Relaxed structures: Ge2BiSb3Te8

In Ge2BiSb3Te8, one Sb atom in 9 (site 2 of 3) was replaced by Sn, Hg or Pb. All runs used one cell of 42 atoms, in which the atoms and the lattice relaxed.

Sn substituting for Sb (site 2 of 3) in Ge2BiSb3Te8 (Cm), 1 in 9, relaxed in r2SCAN+rVV10:
42
Lattice="0.0049 7.3748 -0.0057 -6.3892 3.6832 0.0057 2.0954 1.2098 27.8307" pbc="T T T"
Te -0.002 2.455 1.975
Te -2.128 6.143 1.972
Te -4.259 9.829 1.975
Sb -4.257 4.914 4.018
Sb 0.005 4.916 4.015
Sb -2.124 8.604 4.015
Te -2.125 3.69 5.709
Te -4.251 7.372 5.709
Te 0.011 7.379 5.698
Te -0.02 2.448 8.54
Te -2.141 6.136 8.51
Te -4.274 9.817 8.54
Ge -4.269 4.907 9.938
Ge -0.011 4.91 9.938
Ge -2.138 8.594 9.938
Te -2.151 3.657 12.035
Te -4.293 7.366 12.035
Te 0.001 7.373 12.027
Sb -0.013 2.449 13.747
Sb -4.27 9.822 13.747
Sn -2.142 6.136 13.845
Te -4.293 4.893 15.763
Te 0.004 4.9 15.758
Te -2.139 8.612 15.758
Sb -2.138 3.679 17.755
Sb -4.267 7.367 17.755
Sb -0.004 7.369 17.751
Te -0.007 2.456 19.456
Te -2.138 6.138 19.477
Te -4.26 9.824 19.456
Te -4.306 4.886 22.365
Te -0.037 4.895 22.358
Te -2.164 8.579 22.358
Ge -0.034 7.353 23.749
Ge -2.167 3.665 23.751
Ge -4.294 7.349 23.751
Te -0.047 2.431 25.923
Te -2.174 6.117 25.926
Te -4.302 9.802 25.923
Bi -4.299 4.89 27.745
Bi -0.038 4.892 27.747
Bi -2.167 8.579 27.747

Sn substituting for Sb (site 2 of 3) in Ge2BiSb3Te8 (Cm), 1 in 9, relaxed in rVV10:
42
Lattice="0.0123 7.5546 -0.0042 -6.5486 3.7666 0.0042 2.1599 1.247 27.971" pbc="T T T"
Te -0.002 2.515 1.982
Te -2.178 6.29 1.983
Te -4.359 10.062 1.982
Sb -4.361 5.03 4.094
Sb 0.01 5.038 4.093
Sb -2.168 8.811 4.093
Te -2.174 3.781 5.797
Te -4.349 7.548 5.797
Te 0.019 7.558 5.789
Te -0.011 2.513 8.484
Te -2.182 6.288 8.47
Te -4.366 10.055 8.484
Ge -4.371 5.024 9.911
Ge 0.01 5.031 9.914
Ge -2.174 8.815 9.914
Te -2.202 3.732 12.091
Te -4.406 7.548 12.091
Te 0.024 7.561 12.083
Sb -0.005 2.512 13.837
Sb -4.363 10.061 13.837
Sn -2.184 6.286 13.923
Te -4.403 5.005 15.872
Te 0.019 5.017 15.87
Te -2.182 8.829 15.87
Sb -2.182 3.768 17.916
Sb -4.364 7.548 17.916
Sb 0.012 7.554 17.917
Te 0 2.52 19.633
Te -2.18 6.289 19.647
Te -4.353 10.061 19.633
Te -4.403 5.005 22.396
Te -0.024 5.02 22.388
Te -2.201 8.79 22.388
Ge -2.209 3.758 23.805
Ge -4.386 7.529 23.805
Ge -0.019 7.537 23.808
Te -0.037 2.493 26.049
Te -4.396 10.042 26.049
Te -2.219 6.266 26.051
Bi -0.025 5.015 27.894
Bi -2.206 8.792 27.894
Bi 2.166 8.798 27.891

Hg substituting for Sb (site 2 of 3) in Ge2BiSb3Te8 (Cm), 1 in 9, relaxed in r2SCAN+rVV10:
42
Lattice="0.0096 7.3531 -0.0133 -6.3728 3.6683 0.0133 2.0437 1.1799 27.8573" pbc="T T T"
Te -0.002 2.448 1.986
Te -2.12 6.124 1.987
Te -4.244 9.795 1.986
Sb -4.24 4.899 4.045
Sb 0.012 4.906 4.025
Sb -2.108 8.578 4.025
Te -2.107 3.685 5.733
Te -4.225 7.354 5.733
Te 0.024 7.361 5.718
Te -0.033 2.429 8.622
Te -2.144 6.11 8.551
Te -4.276 9.778 8.622
Ge -4.258 4.889 10.021
Ge -0.029 4.898 10.004
Ge -2.136 8.547 10.004
Te 0.012 7.355 12.032
Te -2.165 3.628 12.083
Te -4.304 7.332 12.083
Hg -2.122 6.122 13.719
Sb -0.029 2.429 13.78
Sb -4.275 9.782 13.78
Te -0.069 4.894 15.707
Te -2.159 8.515 15.707
Te -4.279 4.877 15.752
Sb -2.158 3.657 17.725
Sb -4.276 7.324 17.725
Sb -0.012 7.34 17.69
Te -0.028 2.433 19.416
Te -2.158 6.102 19.447
Te -4.271 9.78 19.416
Te -4.357 4.832 22.392
Te -0.103 4.84 22.374
Te -2.223 8.512 22.374
Ge -2.222 3.617 23.778
Ge -4.342 7.289 23.778
Ge -0.091 7.295 23.768
Te -0.103 2.388 25.956
Te -2.226 6.062 25.952
Te -4.346 9.738 25.956
Bi -0.09 4.846 27.778
Bi -2.211 8.52 27.778
Bi 2.042 8.527 27.765

Hg substituting for Sb (site 2 of 3) in Ge2BiSb3Te8 (Cm), 1 in 9, relaxed in rVV10:
42
Lattice="0.0088 7.5394 -0.0084 -6.5337 3.762 0.0084 2.1275 1.2283 27.9799" pbc="T T T"
Te -0.003 2.51 1.996
Te -2.174 6.279 1.999
Te -4.352 10.043 1.996
Sb -4.355 5.02 4.116
Sb 0.004 5.028 4.1
Sb -2.169 8.791 4.1
Te -2.168 3.775 5.817
Te -4.339 7.536 5.817
Te 0.014 7.542 5.809
Te -2.194 6.268 8.51
Te -0.022 2.498 8.553
Te -4.372 10.033 8.553
Ge -4.369 5.012 9.981
Ge -0.011 5.02 9.974
Ge -2.183 8.782 9.974
Te -2.208 3.714 12.128
Te -4.413 7.532 12.128
Te 0.017 7.544 12.104
Hg -2.185 6.273 13.807
Sb -0.019 2.499 13.861
Sb -4.37 10.035 13.861
Te -4.364 5.014 15.837
Te -0.039 5.022 15.819
Te -2.195 8.757 15.819
Sb -2.196 3.748 17.87
Sb -4.376 7.526 17.87
Sb 0 7.535 17.862
Te -0.012 2.505 19.586
Te -2.189 6.271 19.608
Te -4.361 10.039 19.586
Te -4.42 4.983 22.396
Te -0.059 4.992 22.384
Te -2.232 8.754 22.384
Ge -2.231 3.737 23.809
Ge -4.404 7.501 23.809
Ge -0.047 7.507 23.804
Te -0.066 2.47 26.065
Te -2.245 6.238 26.059
Te -4.418 10.009 26.065
Bi -0.056 4.99 27.909
Bi -2.231 8.758 27.909
Bi 2.13 8.764 27.904

Pb substituting for Sb (site 2 of 3) in Ge2BiSb3Te8 (Cm), 1 in 9, relaxed in r2SCAN+rVV10 (doubtful):
42
Lattice="0.0142 7.3785 -0.0058 -6.397 3.6769 0.0058 2.1005 1.2127 27.8828" pbc="T T T"
Te 0.001 2.458 1.976
Te -2.124 6.144 1.975
Te -4.253 9.827 1.976
Sb -4.254 4.914 4.02
Sb 0.016 4.923 4.016
Sb -2.111 8.608 4.016
Te -2.118 3.696 5.708
Te -4.242 7.373 5.708
Te 0.026 7.385 5.699
Te -0.025 2.446 8.534
Te -2.143 6.133 8.496
Te -4.277 9.811 8.534
Ge -4.275 4.902 9.928
Ge -0.013 4.91 9.924
Ge -2.137 8.589 9.924
Te -2.153 3.595 12.021
Te -4.346 7.393 12.021
Te 0.059 7.405 12.011
Sb -0.009 2.45 13.756
Sb -4.265 9.823 13.756
Pb -2.137 6.136 13.877
Te -4.324 4.874 15.827
Te 0.046 4.884 15.824
Te -2.13 8.654 15.824
Sb -2.128 3.698 17.811
Sb -4.244 7.363 17.811
Sb -0.001 7.37 17.807
Te 0.006 2.463 19.501
Te -2.125 6.144 19.54
Te -4.247 9.829 19.501
Te -4.316 4.879 22.427
Te -0.04 4.891 22.418
Te -2.167 8.575 22.418
Ge -2.174 3.66 23.809
Ge -4.3 7.343 23.809
Ge -0.032 7.352 23.806
Te -0.046 2.428 25.983
Te -2.177 6.113 25.983
Te -4.304 9.801 25.983
Bi 2.094 1.209 27.802
Bi -0.034 4.893 27.8
Bi -2.162 8.58 27.8

Pb substituting for Sb (site 2 of 3) in Ge2BiSb3Te8 (Cm), 1 in 9, relaxed in rVV10:
42
Lattice="0.0253 7.559 -0.0008 -6.5589 3.7576 0.0008 2.1898 1.2643 27.9682" pbc="T T T"
Te 0.004 2.518 1.981
Te -2.171 6.291 1.981
Te -4.351 10.061 1.981
Sb -4.357 5.029 4.088
Sb 0.026 5.045 4.09
Sb -2.151 8.817 4.09
Te -2.167 3.785 5.788
Te -4.339 7.547 5.788
Te 0.037 7.566 5.784
Te -2.175 6.289 8.449
Te -0.005 2.516 8.467
Te -4.357 10.054 8.467
Ge -4.37 5.021 9.891
Ge 0.018 5.038 9.891
Ge -2.162 8.813 9.891
Te -2.192 3.68 12.059
Te -4.443 7.578 12.059
Te 0.095 7.599 12.055
Sb 0.014 2.52 13.826
Sb -4.344 10.068 13.826
Pb -2.166 6.294 13.921
Te -4.416 4.995 15.894
Te 0.066 5.012 15.9
Te -2.16 8.868 15.9
Sb -2.159 3.792 17.935
Sb -4.329 7.551 17.935
Sb 0.033 7.563 17.937
Te 0.024 2.532 19.642
Te -4.329 10.072 19.642
Te -2.155 6.3 19.668
Te -4.389 5.01 22.4
Te -0.001 5.029 22.397
Te -2.179 8.801 22.397
Ge -2.195 3.764 23.809
Ge -4.371 7.534 23.809
Ge 0.008 7.549 23.812
Te -0.013 2.505 26.05
Te -2.193 6.278 26.051
Te -4.37 10.053 26.05
Bi 2.184 1.261 27.894
Bi 0.006 5.031 27.893
Bi -2.173 8.806 27.893
